Relaxed structures: MnCo2Al

Biaxial strain was applied to MnCo2Al in the (001) plane. Positive strain is tensile. The atoms and the rest of the lattice relaxed, so that the only stress is the imposed one.

MnCo2Al (Fm-3m), spin-polarized, relaxed in r2SCAN-L (VASP):
{"group": "Fm-3m", "cell": {"a": 5.666}, "sites": [["Al", "4b", 0, 0, 0.5], ["Co", "8c", 0.25, 0.25, 0.25], ["Mn", "4a", 0, 0, 0]]}

MnCo2Al (Fm-3m), spin-polarized, relaxed in HSE12s (our DFT code) (doubtful):
{"group": "Fm-3m", "cell": {"a": 6.108}, "sites": [["Al", "4b", 0, 0, 0.5], ["Co", "8c", 0.25, 0.25, 0.25], ["Mn", "4a", 0, 0, 0]]}

MnCo2Al (Fm-3m), -0.8% biaxial strain in the (001) plane, spin-polarized, relaxed in r2SCAN (our DFT code):
{"group": "I4/mmm", "cell": {"a": 3.971, "c": 5.711}, "sites": [["Al", "2b", 0, 0, 0.5], ["Co", "4d", 0, 0.5, 0.25], ["Mn", "2a", 0, 0, 0]]}

MnCo2Al (Fm-3m), -0.8% biaxial strain in the (001) plane, spin-polarized, relaxed in PBEsol (our DFT code):
{"group": "I4/mmm", "cell": {"a": 3.946, "c": 5.68}, "sites": [["Al", "2b", 0, 0, 0.5], ["Co", "4d", 0, 0.5, 0.25], ["Mn", "2a", 0, 0, 0]]}

MnCo2Al (Fm-3m), -0.8% biaxial strain in the (001) plane, spin-polarized, relaxed in r2SCAN-L (VASP):
{"group": "I4/mmm", "cell": {"a": 3.974, "c": 5.72}, "sites": [["Al", "2b", 0, 0, 0.5], ["Co", "4d", 0, 0.5, 0.25], ["Mn", "2a", 0, 0, 0]]}

MnCo2Al (Fm-3m), -0.8% biaxial strain in the (001) plane, spin-polarized, relaxed in r2SCAN+rVV10 (our DFT code):
{"group": "I4/mmm", "cell": {"a": 3.96, "c": 5.696}, "sites": [["Al", "2b", 0, 0, 0.5], ["Co", "4d", 0, 0.5, 0.25], ["Mn", "2a", 0, 0, 0]]}

MnCo2Al (Fm-3m), -0.8% biaxial strain in the (001) plane, spin-polarized, relaxed in HSE06 (our DFT code) (doubtful):
{"group": "I4/mmm", "cell": {"a": 4.202, "c": 6.024}, "sites": [["Al", "2b", 0, 0, 0.5], ["Co", "4d", 0, 0.5, 0.25], ["Mn", "2a", 0, 0, 0]]}

MnCo2Al (Fm-3m), -0.8% biaxial strain in the (001) plane, spin-polarized, relaxed in HSE12s (our DFT code) (doubtful):
{"group": "I4/mmm", "cell": {"a": 4.285, "c": 6.152}, "sites": [["Al", "2b", 0, 0, 0.5], ["Co", "4d", 0, 0.5, 0.25], ["Mn", "2a", 0, 0, 0]]}

MnCo2Al (Fm-3m), +0.8% biaxial strain in the (001) plane, spin-polarized, relaxed in r2SCAN (our DFT code):
{"group": "I4/mmm", "cell": {"a": 4.035, "c": 5.615}, "sites": [["Al", "2b", 0, 0, 0.5], ["Co", "4d", 0, 0.5, 0.25], ["Mn", "2a", 0, 0, 0]]}

MnCo2Al (Fm-3m), +0.8% biaxial strain in the (001) plane, spin-polarized, relaxed in PBEsol (our DFT code):
{"group": "I4/mmm", "cell": {"a": 4.009, "c": 5.574}, "sites": [["Al", "2b", 0, 0, 0.5], ["Co", "4d", 0, 0.5, 0.25], ["Mn", "2a", 0, 0, 0]]}

MnCo2Al (Fm-3m), +0.8% biaxial strain in the (001) plane, spin-polarized, relaxed in r2SCAN+rVV10 (our DFT code):
{"group": "I4/mmm", "cell": {"a": 4.024, "c": 5.599}, "sites": [["Al", "2b", 0, 0, 0.5], ["Co", "4d", 0, 0.5, 0.25], ["Mn", "2a", 0, 0, 0]]}

MnCo2Al (Fm-3m), +0.8% biaxial strain in the (001) plane, spin-polarized, relaxed in HSE06 (our DFT code) (doubtful):
{"group": "I4/mmm", "cell": {"a": 4.27, "c": 5.944}, "sites": [["Al", "2b", 0, 0, 0.5], ["Co", "4d", 0, 0.5, 0.25], ["Mn", "2a", 0, 0, 0]]}

MnCo2Al (Fm-3m), +0.8% biaxial strain in the (001) plane, spin-polarized, relaxed in HSE12s (our DFT code) (doubtful):
{"group": "I4/mmm", "cell": {"a": 4.354, "c": 6.061}, "sites": [["Al", "2b", 0, 0, 0.5], ["Co", "4d", 0, 0.5, 0.25], ["Mn", "2a", 0, 0, 0]]}

MnCo2Al (Fm-3m), +1.6% biaxial strain in the (001) plane, spin-polarized, relaxed in r2SCAN (our DFT code):
{"group": "I4/mmm", "cell": {"a": 4.067, "c": 5.574}, "sites": [["Al", "2b", 0, 0, 0.5], ["Co", "4d", 0, 0.5, 0.25], ["Mn", "2a", 0, 0, 0]]}

MnCo2Al (Fm-3m), +1.6% biaxial strain in the (001) plane, spin-polarized, relaxed in PBEsol (our DFT code):
{"group": "I4/mmm", "cell": {"a": 4.041, "c": 5.527}, "sites": [["Al", "2b", 0, 0, 0.5], ["Co", "4d", 0, 0.5, 0.25], ["Mn", "2a", 0, 0, 0]]}

MnCo2Al (Fm-3m), +1.6% biaxial strain in the (001) plane, spin-polarized, relaxed in r2SCAN-L (VASP):
{"group": "I4/mmm", "cell": {"a": 4.07, "c": 5.57}, "sites": [["Al", "2b", 0, 0, 0.5], ["Co", "4d", 0, 0.5, 0.25], ["Mn", "2a", 0, 0, 0]]}

MnCo2Al (Fm-3m), +1.6% biaxial strain in the (001) plane, spin-polarized, relaxed in r2SCAN+rVV10 (our DFT code):
{"group": "I4/mmm", "cell": {"a": 4.056, "c": 5.558}, "sites": [["Al", "2b", 0, 0, 0.5], ["Co", "4d", 0, 0.5, 0.25], ["Mn", "2a", 0, 0, 0]]}

MnCo2Al (Fm-3m), +1.6% biaxial strain in the (001) plane, spin-polarized, relaxed in HSE06 (our DFT code) (doubtful):
{"group": "I4/mmm", "cell": {"a": 4.304, "c": 5.911}, "sites": [["Al", "2b", 0, 0, 0.5], ["Co", "4d", 0, 0.5, 0.25], ["Mn", "2a", 0, 0, 0]]}

MnCo2Al (Fm-3m), +1.6% biaxial strain in the (001) plane, spin-polarized, relaxed in HSE12s (our DFT code) (doubtful):
{"group": "I4/mmm", "cell": {"a": 4.388, "c": 6.017}, "sites": [["Al", "2b", 0, 0, 0.5], ["Co", "4d", 0, 0.5, 0.25], ["Mn", "2a", 0, 0, 0]]}

MnCo2Al (Fm-3m), +1.6% biaxial strain in the (001) plane, other dimensions held, spin-polarized, relaxed in r2SCAN (our DFT code):
{"group": "I4/mmm", "cell": {"a": 4.067, "c": 5.661}, "sites": [["Al", "2b", 0, 0, 0.5], ["Co", "4d", 0, 0.5, 0.25], ["Mn", "2a", 0, 0, 0]]}

MnCo2Al (Fm-3m), +1.6% biaxial strain in the (001) plane, other dimensions held, spin-polarized, relaxed in PBEsol (our DFT code):
{"group": "I4/mmm", "cell": {"a": 4.041, "c": 5.625}, "sites": [["Al", "2b", 0, 0, 0.5], ["Co", "4d", 0, 0.5, 0.25], ["Mn", "2a", 0, 0, 0]]}

MnCo2Al (Fm-3m), +1.6% biaxial strain in the (001) plane, other dimensions held, spin-polarized, relaxed in r2SCAN-L (VASP):
{"group": "I4/mmm", "cell": {"a": 4.07, "c": 5.666}, "sites": [["Al", "2b", 0, 0, 0.5], ["Co", "4d", 0, 0.5, 0.25], ["Mn", "2a", 0, 0, 0]]}

MnCo2Al (Fm-3m), +1.6% biaxial strain in the (001) plane, other dimensions held, spin-polarized, relaxed in r2SCAN+rVV10 (our DFT code):
{"group": "I4/mmm", "cell": {"a": 4.056, "c": 5.646}, "sites": [["Al", "2b", 0, 0, 0.5], ["Co", "4d", 0, 0.5, 0.25], ["Mn", "2a", 0, 0, 0]]}

MnCo2Al (Fm-3m), +1.6% biaxial strain in the (001) plane, other dimensions held, spin-polarized, relaxed in HSE06 (our DFT code) (doubtful):
{"group": "I4/mmm", "cell": {"a": 4.304, "c": 5.991}, "sites": [["Al", "2b", 0, 0, 0.5], ["Co", "4d", 0, 0.5, 0.25], ["Mn", "2a", 0, 0, 0]]}

MnCo2Al (Fm-3m), +1.6% biaxial strain in the (001) plane, other dimensions held, spin-polarized, relaxed in HSE12s (our DFT code) (doubtful):
{"group": "I4/mmm", "cell": {"a": 4.388, "c": 6.108}, "sites": [["Al", "2b", 0, 0, 0.5], ["Co", "4d", 0, 0.5, 0.25], ["Mn", "2a", 0, 0, 0]]}
